Computed properties of SrSeF6 (C2/m)

SrSeF6 was derived from SrTeF6 (C2/m) by replacing Te by Se.

Method
PBEsol: plane-wave DFT (our DFT code), gave the structure
HSE06: hybrid DFT (our DFT code), relaxed for itself
DD-r2SCANH+SOC: dielectric-dependent hybrid DFT (our DFT code), at the PBEsol geometry

Computing times, on virtual CPUs of a shared AMD EPYC server
Method | k-points | One run
PBEsol (our DFT code) | 5×5×5 | 19 s on 1 CPU
r2SCAN (our DFT code) | 5×5×5 | 20 s on 1 CPU
DD-r2SCANH+SOC (our DFT code) | 3×3×3 | 5.1 min on 2 CPUs
HSE06 (our DFT code) | 3×3×3 | 43 s on 1 CPU
One run is the wall time to compute the 8-atom cell from scratch, at fixed geometry with those k-points, plus any analysis of its bands, orbitals and charges, which differs between methods. One run of DD-r2SCANH+SOC (our DFT code) leaves out the run for its permittivity. Semilocal runs correct the energies, forces and stresses of HSE06 (our DFT code) for a coarse k-mesh, and a single run's time leaves them out.

DD-r2SCANH is a dielectric-dependent global hybrid on r2SCAN, whose share of exact exchange is 1/ε∞. By the cell's electronic permittivity in r2SCAN, 1/ε∞ is 46.1%. The HSE06 k-mesh is coarse, which can put its gap about 0.05 eV off.

Properties
Method | Band gap (eV) | Formation energy (eV/atom) | Volume per atom (Å³) | Mean static permittivity
PBEsol | 4.58 | −2.532 | 19.33 | 8.5
HSE06 | 5.98 | −2.518 | 20.25 | n/a
DD-r2SCANH+SOC | 8.53 | n/a | n/a | n/a

In PBEsol the gap is nearly direct; the valence edge is mainly F p and Se s; the conduction edge is mainly Se p and F p. In VASP, PBEsol gives a volume per atom of 18.88 Å³. r2SCAN in our DFT code disagrees on the mean static permittivity, giving 18.6. Local-orbital vdW-DF-cx in the program SIESTA has no result, as its relaxation didn't settle in 14 steps.

Stability
At 0 K, PBEsol finds a vibration that is very soft or unstable.

Structure
The crystal is monoclinic (C2/m). Its primitive cell in JSON:
{"lattice_angstrom": [[5.1486, -3.0646, -0.3243], [5.1486, 3.0646, -0.3243], [-3.1221, 0.0, 5.0969]], "species": ["F", "F", "F", "F", "F", "F", "Sr", "Se"], "fractional": [[0.2782, 0.2782, 0.3659], [0.7218, 0.7218, 0.6341], [0.7671, 0.3197, 0.7645], [0.2329, 0.6803, 0.2355], [0.6803, 0.2329, 0.2355], [0.3197, 0.7671, 0.7645], [0.0, 0.0, 0.0], [0.5, 0.5, 0.5]]}